Ba2InAl3 (Cm)

This crystal was modelled from Ba2InGa3 (Cm) by replacing Ga by Al.

PBEsol: plane-wave DFT (our DFT code), gave the structure
HSE06: hybrid DFT (our DFT code), relaxed for itself

Computing times, on virtual CPUs of a shared AMD EPYC server
Method | k-points | One run
PBEsol (our DFT code) | 10×10×7 | 2 min on 1 CPU
r2SCAN (VASP) | 10×10×7 | not given
HSEsol (our DFT code) | 8×8×6 | 84 s on 6 CPUs
HSE06 (our DFT code) | 8×8×6 | 63 s on 6 CPUs
One run is the wall time to compute the 6-atom cell from scratch, at fixed geometry with those k-points, plus any analysis of its bands, orbitals and charges, which differs between methods.

The plasma energy is the unscreened one, from the bands' slopes on the Fermi surface, which was sampled on a fine grid of its own, and not on the k-mesh. It is not the plasmon's energy, which is shifted by transitions between bands. Among metals that have been measured, Drude fits to optical data mostly come within 10% of such values for simple and noble metals. They are up to about 40% lower for transition metals and their compounds, and lower still for strongly correlated ones. The mean over directions is a root mean square. The product ρλ of resistivity and mean free path follows from the Fermi surface alone, which was sampled on a fine grid of its own, and not on the k-mesh. It assumes one mean free path λ for all electrons, and gives neither ρ nor λ by itself. The smaller it is, the less resistivity a thin film's or wire's surfaces add. As a guide to real films it is rough: among metals that have been measured, fits to resistivity against thickness match it for some, and are larger for most, at times tenfold. The mean over directions is a harmonic one. HSE06 tends to make a metal's bands too wide and its moments too large, so a GGA is often nearer to measurement.

Property | PBEsol | HSE06
Formation energy (eV/atom) | −0.332 | −0.365
Volume per atom (Å³) | 27.31 | 28.42
Drude plasma energy (mean over directions), in eV | 2.11 | n/a
Resistivity times mean free path, ρλ (mean over directions), in 10⁻¹⁶ Ω m² | 59.6 | n/a

It has no band gap in PBEsol. It has none in HSEsol or HSE06 either.

At 0 K, PBEsol finds no imaginary vibration in a supercell of 108 atoms.

The crystal is monoclinic (Cm). Its primitive cell in extended XYZ format, in Å:
6
Lattice="5.7231 -2.4864 0.0922 5.7231 2.4864 0.0922 -5.4713 0 5.669" pbc="T T T"
Al 2.462 0 5.489
Al 0.348 0 3.578
Al -2.25 0 4.478
In 7.077 0 2.572
Ba -0.045 0 0.05
Ba 3.621 0 2.264